Computed properties of WPd4 (I4/m)

WPd4 was modelled from WNi4 (I4/m) by replacing Ni by Au, then replacing Au by Pd.

Method
Our DFT code relaxed the cell in r2SCAN, with our DFT code's soft PAW datasets, plane waves to 500 eV, Gaussian smearing of 0.1 eV. That geometry also served for the hybrid HSE06 (our DFT code). A copy was also relaxed with PBEsol (our DFT code) and the machine-learned potential SevenNet-l3i5.

Computing times, on virtual CPUs of a shared AMD EPYC server
Method | k-points | One run
r2SCAN (our DFT code) | 10×10×10 | 57 s on 1 CPU
r2SCAN (VASP) | 10×10×10 | not given
PBEsol (our DFT code) | 10×10×10 | 55 s on 1 CPU
r2SCAN-L (VASP) | 10×10×10 | not given
r2SCAN+rVV10 (our DFT code) | 10×10×10 | 29 s on 1 CPU
HSE06 (our DFT code) | 8×8×8 | 50 s on 6 CPUs
SevenNet-l3i5 | n/a | under 1 s on 1 CPU
PBEsol+DMFT (w2dynamics) | 12×12×12 | not given
One run is the wall time to compute the 5-atom cell from scratch, at fixed geometry with those k-points, plus any analysis of its bands, orbitals and charges, which differs between methods. DMFT's k-points and times are for primitive cells, which can have fewer atoms, and one run covers its bands and all the iterations of its loop.

HSE06 tends to make a metal's bands too wide and its moments too large, so a GGA is often nearer to measurement. The density of states is a broadened average over interpolated bands, and can be 20% or more from the value at the Fermi level itself. A review of the runs doubts the density of states, as the average over energy may be far from the value at the Fermi level itself, and can even change the other way.

Structure
The crystal is tetragonal (I4/m). Its primitive cell in extended XYZ format, in Å:
5
Lattice="-3.1076 3.1076 1.9159 3.1076 -3.1076 1.9159 3.1076 3.1076 -1.9159" pbc="T T T"
Pd 2.474 1.282 0
Pd 0.634 1.825 1.916
Pd 1.282 3.741 0
Pd 1.825 -0.634 1.916
W 0 0 0

Properties
Property | Method and value
Formation energy (eV/atom) | r2SCAN gives −0.078, PBEsol gives −0.133, SevenNet-l3i5 gives −0.110
Volume per atom (Å³) | r2SCAN gives 14.80, PBEsol gives 14.53, SevenNet-l3i5 gives 15.18
Bulk modulus (GPa) | PBEsol gives 245, SevenNet-l3i5 gives 201
Density of states at E_F (states/eV per atom) | r2SCAN gives 0.70, HSE06 gives 0.54, PBEsol gives 0.75
Shear modulus (GPa) | PBEsol gives 96, SevenNet-l3i5 gives 55
Debye temperature from elasticity (K) | PBEsol gives 358, SevenNet-l3i5 gives 275
Highest phonon at Γ (cm⁻¹) | PBEsol gives 226, SevenNet-l3i5 gives 192

It has no band gap in r2SCAN, and the states at the Fermi level are mainly Pd d and W d. It has none in HSE06 either. Dynamical mean-field theory (PBEsol+DMFT in w2dynamics; U = 5.1 eV and J = 0.7 eV on Pd d) describes the paramagnet at 600 K. Such results depend on U and J. The paramagnet is a Fermi liquid. It has a mass enhancement of 1.0 and no large unscreened d moment.

Stability
At 0 K, PBEsol finds no imaginary vibration at the zone centre.